Relaxed structures: Sn2SeTe

A uniaxial stress strained Sn2SeTe along [001]. Positive strain is tensile. Indices refer to the conventional cell of the ordered crystal (Cm). On the cubic axes of the simpler crystal in which Se and Te aren't told apart, [001] is of the type <110>. The atoms and the rest of the lattice relaxed, so that the only stress is the imposed one.

Sn2SeTe (Cm), relaxed in PBEsol (GPAW):
{"group": "Cm", "cell": {"a": 13.661, "b": 6.132, "c": 8.642, "beta": 108.44}, "sites": [["Se", "2a", 0.1655, 0, 0.8336], ["Se", "2a", 0.1693, 0, 0.3334], ["Se", "2a", 0.3402, 0.5, 0.1698], ["Sn", "2a", 0.0019, 0, 0.0122], ["Sn", "2a", 0.0029, 0, 0.4909], ["Sn", "2a", 0.1693, 0.5, 0.8399], ["Sn", "2a", 0.1698, 0.5, 0.3298], ["Sn", "2a", 0.3193, 0, 0.6625], ["Sn", "2a", 0.3221, 0, 0.1597], ["Te", "2a", 0.0026, 0.5, 0.5011], ["Te", "2a", 0.3402, 0.5, 0.6694], ["Te", "2a", 0.4969, 0, 0.9976]]}

Sn2SeTe (Cm), relaxed in rSCAN (VASP):
{"group": "Cm", "cell": {"a": 14.21, "b": 6.242, "c": 8.708, "beta": 107.86}, "sites": [["Se", "2a", 0.1767, 0, 0.336], ["Se", "2a", 0.1771, 0, 0.8408], ["Se", "2a", 0.3486, 0.5, 0.1736], ["Sn", "2a", 0.1611, 0.5, 0.8329], ["Sn", "2a", 0.1637, 0.5, 0.3308], ["Sn", "2a", 0.3134, 0, 0.6614], ["Sn", "2a", 0.3147, 0, 0.1544], ["Sn", "2a", 0.4918, 0.5, 0.4804], ["Sn", "2a", 0.4928, 0.5, 0.0115], ["Te", "2a", 0.0043, 0.5, 0.002], ["Te", "2a", 0.0112, 0.5, 0.5049], ["Te", "2a", 0.3446, 0.5, 0.6713]]}

Sn2SeTe (Cm), -1.5% uniaxial strain along [001], relaxed in PBEsol (GPAW):
{"group": "Cm", "cell": {"a": 13.756, "b": 6.134, "c": 8.515, "beta": 108.04}, "sites": [["Se", "2a", 0.1653, 0, 0.8337], ["Se", "2a", 0.169, 0, 0.3333], ["Se", "2a", 0.3401, 0.5, 0.1701], ["Sn", "2a", 0.0021, 0, 0.0117], ["Sn", "2a", 0.0033, 0, 0.4914], ["Sn", "2a", 0.1696, 0.5, 0.8408], ["Sn", "2a", 0.1699, 0.5, 0.3289], ["Sn", "2a", 0.3196, 0, 0.662], ["Sn", "2a", 0.3224, 0, 0.1601], ["Te", "2a", 0.0027, 0.5, 0.5015], ["Te", "2a", 0.3396, 0.5, 0.6691], ["Te", "2a", 0.4965, 0, 0.9974]]}

Sn2SeTe (Cm), -1.5% uniaxial strain along [001], relaxed in rSCAN (VASP):
{"group": "Cm", "cell": {"a": 14.347, "b": 6.246, "c": 8.579, "beta": 107.41}, "sites": [["Se", "2a", 0.1768, 0, 0.3361], ["Se", "2a", 0.1781, 0, 0.8417], ["Se", "2a", 0.3494, 0.5, 0.1751], ["Sn", "2a", 0.1616, 0.5, 0.834], ["Sn", "2a", 0.1623, 0.5, 0.3282], ["Sn", "2a", 0.3128, 0, 0.6592], ["Sn", "2a", 0.3147, 0, 0.1554], ["Sn", "2a", 0.4918, 0.5, 0.0098], ["Sn", "2a", 0.4919, 0.5, 0.4818], ["Te", "2a", 0.0041, 0.5, 0.0013], ["Te", "2a", 0.0124, 0.5, 0.5063], ["Te", "2a", 0.3441, 0.5, 0.671]]}

Sn2SeTe (Cm), -0.75% uniaxial strain along [001], relaxed in PBEsol (GPAW):
{"group": "Cm", "cell": {"a": 13.706, "b": 6.133, "c": 8.58, "beta": 108.24}, "sites": [["Se", "2a", 0.1655, 0, 0.8337], ["Se", "2a", 0.1692, 0, 0.3333], ["Se", "2a", 0.3402, 0.5, 0.17], ["Sn", "2a", 0.0019, 0, 0.0119], ["Sn", "2a", 0.0031, 0, 0.4911], ["Sn", "2a", 0.1695, 0.5, 0.8404], ["Sn", "2a", 0.1697, 0.5, 0.3293], ["Sn", "2a", 0.3193, 0, 0.6623], ["Sn", "2a", 0.3223, 0, 0.1599], ["Te", "2a", 0.0027, 0.5, 0.5014], ["Te", "2a", 0.3399, 0.5, 0.6692], ["Te", "2a", 0.4966, 0, 0.9974]]}

Sn2SeTe (Cm), -0.75% uniaxial strain along [001], relaxed in rSCAN (VASP):
{"group": "Cm", "cell": {"a": 14.276, "b": 6.244, "c": 8.644, "beta": 107.63}, "sites": [["Se", "2a", 0.1767, 0, 0.3361], ["Se", "2a", 0.1778, 0, 0.8416], ["Se", "2a", 0.3493, 0.5, 0.1751], ["Sn", "2a", 0.1616, 0.5, 0.8336], ["Sn", "2a", 0.1625, 0.5, 0.3289], ["Sn", "2a", 0.3126, 0, 0.6592], ["Sn", "2a", 0.3149, 0, 0.155], ["Sn", "2a", 0.4921, 0.5, 0.01], ["Sn", "2a", 0.4921, 0.5, 0.4816], ["Te", "2a", 0.0041, 0.5, 0.0015], ["Te", "2a", 0.0119, 0.5, 0.5062], ["Te", "2a", 0.3444, 0.5, 0.6712]]}

Sn2SeTe (Cm), +0.75% uniaxial strain along [001], relaxed in PBEsol (GPAW):
{"group": "Cm", "cell": {"a": 13.612, "b": 6.131, "c": 8.709, "beta": 108.66}, "sites": [["Se", "2a", 0.1654, 0, 0.8335], ["Se", "2a", 0.1693, 0, 0.3335], ["Se", "2a", 0.34, 0.5, 0.1696], ["Sn", "2a", 0.0021, 0, 0.0126], ["Sn", "2a", 0.0029, 0, 0.4904], ["Sn", "2a", 0.1693, 0.5, 0.8395], ["Sn", "2a", 0.17, 0.5, 0.3302], ["Sn", "2a", 0.3193, 0, 0.6628], ["Sn", "2a", 0.3219, 0, 0.1592], ["Te", "2a", 0.0023, 0.5, 0.5009], ["Te", "2a", 0.3403, 0.5, 0.6697], ["Te", "2a", 0.497, 0, 0.9979]]}

Sn2SeTe (Cm), +0.75% uniaxial strain along [001], relaxed in rSCAN (VASP):
{"group": "Cm", "cell": {"a": 14.162, "b": 6.24, "c": 8.775, "beta": 107.99}, "sites": [["Se", "2a", 0.1515, 0, 0.8263], ["Se", "2a", 0.3223, 0.5, 0.1583], ["Se", "2a", 0.3234, 0.5, 0.6631], ["Sn", "2a", 0.0077, 0, 0.9911], ["Sn", "2a", 0.008, 0, 0.5212], ["Sn", "2a", 0.1851, 0.5, 0.8452], ["Sn", "2a", 0.1866, 0.5, 0.3395], ["Sn", "2a", 0.3377, 0, 0.6697], ["Sn", "2a", 0.3377, 0, 0.1658], ["Te", "2a", 0.1553, 0, 0.329], ["Te", "2a", 0.4889, 0, 0.4935], ["Te", "2a", 0.4957, 0, 0.9974]]}

Sn2SeTe (Cm), +1.5% uniaxial strain along [001], relaxed in PBEsol (GPAW):
{"group": "Cm", "cell": {"a": 13.57, "b": 6.129, "c": 8.774, "beta": 108.87}, "sites": [["Se", "2a", 0.1656, 0, 0.8333], ["Se", "2a", 0.1694, 0, 0.3336], ["Se", "2a", 0.3401, 0.5, 0.1693], ["Sn", "2a", 0.0019, 0, 0.0133], ["Sn", "2a", 0.0027, 0, 0.49], ["Sn", "2a", 0.1692, 0.5, 0.8391], ["Sn", "2a", 0.17, 0.5, 0.3309], ["Sn", "2a", 0.3192, 0, 0.6634], ["Sn", "2a", 0.3217, 0, 0.1589], ["Te", "2a", 0.0022, 0.5, 0.5005], ["Te", "2a", 0.3407, 0.5, 0.6698], ["Te", "2a", 0.4973, 0, 0.9981]]}

Sn2SeTe (Cm), +1.5% uniaxial strain along [001], relaxed in rSCAN (VASP):
{"group": "Cm", "cell": {"a": 14.097, "b": 6.237, "c": 8.84, "beta": 108.35}, "sites": [["Se", "2a", 0.1761, 0, 0.3346], ["Se", "2a", 0.1769, 0, 0.8411], ["Se", "2a", 0.3481, 0.5, 0.1733], ["Sn", "2a", 0.1622, 0.5, 0.8332], ["Sn", "2a", 0.1635, 0.5, 0.3316], ["Sn", "2a", 0.3131, 0, 0.6628], ["Sn", "2a", 0.3154, 0, 0.1549], ["Sn", "2a", 0.4918, 0.5, 0.4795], ["Sn", "2a", 0.4936, 0.5, 0.0129], ["Te", "2a", 0.0039, 0.5, 0.0006], ["Te", "2a", 0.0107, 0.5, 0.5047], ["Te", "2a", 0.3449, 0.5, 0.6708]]}

Sn2SeTe (Cm), +1.5% uniaxial strain along [001], other dimensions held, relaxed in PBEsol (GPAW):
{"group": "Cm", "cell": {"a": 13.678, "b": 6.132, "c": 8.774, "beta": 108.71}, "sites": [["Se", "2a", 0.1583, 0, 0.8294], ["Se", "2a", 0.3293, 0.5, 0.6655], ["Se", "2a", 0.3322, 0.5, 0.1645], ["Sn", "2a", 0.1797, 0.5, 0.8432], ["Sn", "2a", 0.182, 0.5, 0.3365], ["Sn", "2a", 0.3313, 0, 0.6687], ["Sn", "2a", 0.3324, 0, 0.1634], ["Sn", "2a", 0.4994, 0.5, 0.9865], ["Sn", "2a", 0.4997, 0.5, 0.5139], ["Te", "2a", 0.0014, 0.5, 0.0009], ["Te", "2a", 0.1581, 0, 0.3293], ["Te", "2a", 0.4962, 0, 0.4981]]}

Sn2SeTe (Cm), +1.5% uniaxial strain along [001], other dimensions held, relaxed in rSCAN (VASP):
{"group": "Cm", "cell": {"a": 14.237, "b": 6.243, "c": 8.84, "beta": 108.11}, "sites": [["Se", "2a", 0.1772, 0, 0.3358], ["Se", "2a", 0.1783, 0, 0.8419], ["Se", "2a", 0.3491, 0.5, 0.1748], ["Sn", "2a", 0.1612, 0.5, 0.8323], ["Sn", "2a", 0.1626, 0.5, 0.3305], ["Sn", "2a", 0.3121, 0, 0.6602], ["Sn", "2a", 0.3146, 0, 0.1535], ["Sn", "2a", 0.4911, 0.5, 0.48], ["Sn", "2a", 0.4915, 0.5, 0.0114], ["Te", "2a", 0.0052, 0.5, 0.0021], ["Te", "2a", 0.0119, 0.5, 0.5057], ["Te", "2a", 0.3452, 0.5, 0.6717]]}
